Relaxed structures: GaAl2N2As

In GaAl2N2As, every As atom was replaced by P or Sb. Each began in the structure of GaAl2N2As, and the atoms and the lattice relaxed within its symmetry.

GaAl2N2As (I-4m2), relaxed in r2SCAN (our DFT code):
{"group": "I-4m2", "cell": {"a": 3.423, "c": 14.47}, "sites": [["Al", "4e", 0, 0, 0.1395], ["As", "2c", 0, 0.5, 0.25], ["Ga", "2b", 0, 0, 0.5], ["N", "4f", 0, 0.5, 0.5722]]}

GaAl2N2As (I-4m2), relaxed in MS1 (VASP):
{"group": "I-4m2", "cell": {"a": 3.438, "c": 14.469}, "sites": [["Al", "4e", 0, 0, 0.139], ["As", "2c", 0, 0.5, 0.25], ["Ga", "2b", 0, 0, 0.5], ["N", "4f", 0, 0.5, 0.5722]]}

GaAl2N2P (I-4m2), relaxed in PBEsol (our DFT code):
{"group": "I-4m2", "cell": {"a": 3.382, "c": 14.254}, "sites": [["Al", "4e", 0, 0, 0.1435], ["Ga", "2b", 0, 0, 0.5], ["N", "4f", 0, 0.5, 0.574], ["P", "2c", 0, 0.5, 0.25]]}

GaAl2N2P (I-4m2), relaxed in LDA (VASP):
{"group": "I-4m2", "cell": {"a": 3.358, "c": 14.165}, "sites": [["Al", "4e", 0, 0, 0.1432], ["Ga", "2b", 0, 0, 0.5], ["N", "4f", 0, 0.5, 0.5737], ["P", "2c", 0, 0.5, 0.25]]}

GaAl2N2P (I-4m2), relaxed in MS1 (VASP):
{"group": "I-4m2", "cell": {"a": 3.407, "c": 14.136}, "sites": [["Al", "4e", 0, 0, 0.1439], ["Ga", "2b", 0, 0, 0.5], ["N", "4f", 0, 0.5, 0.5743], ["P", "2c", 0, 0.5, 0.25]]}

GaAl2N2Sb (I-4m2), unstable to distortion according to a learned potential, relaxed in PBEsol (our DFT code):
{"group": "I-4m2", "cell": {"a": 3.153, "c": 19.061}, "sites": [["Al", "4e", 0, 0, 0.1163], ["Ga", "2b", 0, 0, 0.5], ["N", "4f", 0, 0.5, 0.5605], ["Sb", "2c", 0, 0.5, 0.25]]}

GaAl2N2Sb (I-4m2), unstable to distortion according to a learned potential, relaxed in LDA (VASP):
{"group": "I-4m2", "cell": {"a": 3.13, "c": 18.983}, "sites": [["Al", "4e", 0, 0, 0.116], ["Ga", "2b", 0, 0, 0.5], ["N", "4f", 0, 0.5, 0.5601], ["Sb", "2c", 0, 0.5, 0.25]]}

GaAl2N2Sb (I-4m2), unstable to distortion according to a learned potential, relaxed in MS1 (VASP):
{"group": "I-4m2", "cell": {"a": 3.138, "c": 19.439}, "sites": [["Al", "4e", 0, 0, 0.1145], ["Ga", "2b", 0, 0, 0.5], ["N", "4f", 0, 0.5, 0.5594], ["Sb", "2c", 0, 0.5, 0.25]]}

GaAl2N2Sb (I-4m2), held on the lattice of GaAl2N2As, relaxed in r2SCAN (our DFT code):
{"group": "I-4m2", "cell": {"a": 3.423, "c": 14.466}, "sites": [["Al", "4e", 0, 0, 0.1241], ["Ga", "2b", 0, 0, 0.5], ["N", "4f", 0, 0.5, 0.5668], ["Sb", "2c", 0, 0.5, 0.25]]}

GaAl2N2Sb (I-4m2), held on the lattice of GaAl2N2As, relaxed in PBEsol (our DFT code):
{"group": "I-4m2", "cell": {"a": 3.399, "c": 14.658}, "sites": [["Al", "4e", 0, 0, 0.1224], ["Ga", "2b", 0, 0, 0.5], ["N", "4f", 0, 0.5, 0.5672], ["Sb", "2c", 0, 0.5, 0.25]]}

GaAl2N2Sb (I-4m2), held on the lattice of GaAl2N2As, relaxed in LDA (VASP):
{"group": "I-4m2", "cell": {"a": 3.375, "c": 14.568}, "sites": [["Al", "4e", 0, 0, 0.1219], ["Ga", "2b", 0, 0, 0.5], ["N", "4f", 0, 0.5, 0.5668], ["Sb", "2c", 0, 0.5, 0.25]]}

GaAl2N2Sb (I-4m2), held on the lattice of GaAl2N2As, relaxed in MS1 (VASP):
{"group": "I-4m2", "cell": {"a": 3.437, "c": 14.475}, "sites": [["Al", "4e", 0, 0, 0.1225], ["Ga", "2b", 0, 0, 0.5], ["N", "4f", 0, 0.5, 0.5666], ["Sb", "2c", 0, 0.5, 0.25]]}
